Crystal record: Ba3MnNbO7 (Aea2)

The starting structure is that of Sr3CoTaO7 (C2), with Co replaced by Mn, Sr replaced by Ba, and Ta replaced by Nb.

VASP relaxed the atoms and the lattice in PBE+U, with PBE PAW potentials (O, Mn_pv, Nb_pv, Ba_sv_GW), a 520 eV cutoff, Gaussian smearing of 0.05 eV, U = 3.9 eV on Mn d and 4×4×4 k-points along the computed cell's own vectors. r2SCAN was run once at that geometry, with no U, from the same starting spins. The spins are collinear and spin–orbit coupling is left out, so no moment has an orbital part. An atom's moment is the part within a sphere round it, so the atoms' moments needn't add up to the cell's. In a test, such moments on V to Ni lay typically 0.2 to 0.4 μB from measured ordered moments. In a test, a search of spin orders like the one below ended with antiparallel spins for three in four known antiferromagnets, and with parallel ones for seven in eight ferromagnets.

Computing times, on virtual CPUs of a shared Intel Xeon server
Method | k-points | Work | Runs | Total CPU time
PBE+U (VASP) | 4×4×4 | 1 cell of 24 atoms, relaxed | 6 | 6.5 h
r2SCAN (VASP) | 4×4×4 | 1 cell of 24 atoms, fixed geometry | 1 | 2.1 h
A total includes any relaxation, mostly from another method's geometry, and further runs for band edges, spin states, other properties or references, whose cells and meshes can differ.

In a metal, r2SCAN tends to overstate moments. The PBE+U formation energy is against the pure elements, each relaxed by the same method but with no U on Mn. It includes the fitted corrections of Wang et al. (2021) that the Materials Project uses: −0.687 eV for each O and −1.668 eV for each Mn. In a test on known compounds, such values lay typically 0.05 eV per atom from measured enthalpies, and over 0.18 in one case of ten. It doesn't show whether the crystal is stable against other compounds.

The crystal is orthorhombic (Aea2). Its 24-atom cell in JSON:
{"lattice_angstrom": [[5.7973, 0.0, 0.0026], [-0.0026, 0.0, 5.7972], [2.8986, -10.9616, 0.0013]], "species": ["O", "O", "O", "O", "O", "O", "O", "O", "O", "O", "O", "O", "O", "O", "Mn", "Mn", "Nb", "Nb", "Ba", "Ba", "Ba", "Ba", "Ba", "Ba"], "fractional": [[0.1937, 0.0, 0.6126], [0.6937, 0.5, 0.6126], [0.3123, 0.5, 0.3754], [0.8123, 0.0, 0.3754], [0.4941, 0.5, 0.0119], [0.9941, 0.0, 0.0119], [0.857, 0.7623, 0.8107], [0.3323, 0.2377, 0.8107], [0.357, 0.7377, 0.8107], [0.8323, 0.2623, 0.8107], [0.6525, 0.7499, 0.1947], [0.1528, 0.2501, 0.1947], [0.1525, 0.7501, 0.1947], [0.6528, 0.2499, 0.1947], [0.1, 0.0, 0.8], [0.6, 0.5, 0.8], [0.4053, 0.5, 0.1893], [0.9053, 0.0, 0.1893], [0.0115, 0.5, 0.9771], [0.5115, 0.0, 0.9771], [0.309, 0.0, 0.382], [0.809, 0.5, 0.382], [0.179, 0.5, 0.6419], [0.679, 0.0, 0.6419]]}

Spin moments in μB, in the same order of atoms:
PBE+U: −0.05 −0.05 0.00 0.00 −0.01 −0.01 −0.03 −0.03 −0.03 −0.03 0.00 0.00 0.00 0.00 3.93 3.93 0.00 0.00 0.00 0.00 0.00 0.00 0.00 0.00
r2SCAN: 0.00 0.00 0.00 0.00 0.00 0.00 0.02 0.02 0.02 0.02 0.00 0.00 0.00 0.00 3.74 3.74 0.01 0.01 0.00 0.00 0.00 0.00 0.00 0.00

Property | Method and value
Net spin moment of the 24-atom cell | PBE+U gives 7.87 μB, r2SCAN gives 7.87 μB
Formation energy | PBE+U gives −2.981 eV/atom
Volume | PBE+U gives 15.35 Å³ per atom

In PBE+U the state given has parallel spins, and no gap or one of under 0.1 eV. Its spins started with sizes of 5 μB on Mn and 0.6 μB on Nb. The crystal was first relaxed from a start with parallel spins, and one other pattern of signs was then tried at that geometry. The first state is the one given. The other had antiparallel spins that cancel, and lay 147 meV per atom of Mn above it. An order that wasn't tried may lie lower. The relaxation kept the symmetry of the atoms and their starting spins. Any distortions of under 0.02 Å were then averaged out. The crystal started in the space group C2 and ended in Aea2.